MnFeCoIn (F-43m)

This crystal was built from MnFeCoGa (F-43m) by replacing Ga by In.

PBEsol: plane-wave DFT (GPAW), gave the structure
PET-OMat-S: machine-learned potential, relaxed for itself
r2SCAN: meta-GGA DFT (VASP), at the PBEsol geometry
optB88-vdW: plane-wave DFT (VASP), relaxed for itself

Computing times, on virtual CPUs of a shared server
Method | k-points | One run
PBEsol (GPAW) | 12×12×12 | 85 s on 8 CPUs
optB88-vdW (VASP) | 12×12×12 | not given
r2SCAN (VASP) | 12×12×12 | not given
PET-OMat-S | n/a | under 1 s on 1 CPU
One run is the wall time to compute the 4-atom cell from scratch, at fixed geometry with those k-points, plus any analysis of its bands, orbitals and charges, which differs between methods.

A machine-learned potential finds that this structure, once disturbed, distorts and gains at least 10 meV per atom. The density of states is a broadened average over interpolated bands, and can be 20% or more from the value at the Fermi level itself. The formation energy's elemental references include antiferromagnetic fcc Mn. The Fermi velocity is from interpolated bands, which at times puts it 10 to 20% too low. Bulk MnFeCoIn was computed with parallel spins. At its relaxed geometry under PBEsol, one antiparallel start ends within 15 meV per magnetic atom, so the true order is left open.

The crystal is cubic (F-43m). Its primitive cell in POSCAR format:
MnFeCoIn
1.0
0 2.9613 2.9613
2.9613 0 2.9613
2.9613 2.9613 0
Mn Fe Co In
1 1 1 1
Direct
0.5 0.5 0.5
0.75 0.75 0.75
0.25 0.25 0.25
0 0 0

Property | PBEsol | PET-OMat-S | r2SCAN | optB88-vdW
Formation energy (eV/atom) | 0.190 | 0.163 | n/a | 0.212
Spin moment per atom (μB) | 1.35 | n/a | 1.73 | 1.38
Volume per atom (Å³) | 12.98 | 13.41 | n/a | 13.47
Density of states at E_F (states/eV per atom) | 1.26 | n/a | 1.03 | 1.37
Mean Fermi velocity (10⁵ m/s) | 1.8 | n/a | 2.6 | 1.7

It has no band gap in PBEsol, and the states at the Fermi level are mainly Fe d, Co d and Mn d.

At 0 K, PET-OMat-S finds almost no stiffness against one strain. In PBEsol it is unstable against its elements.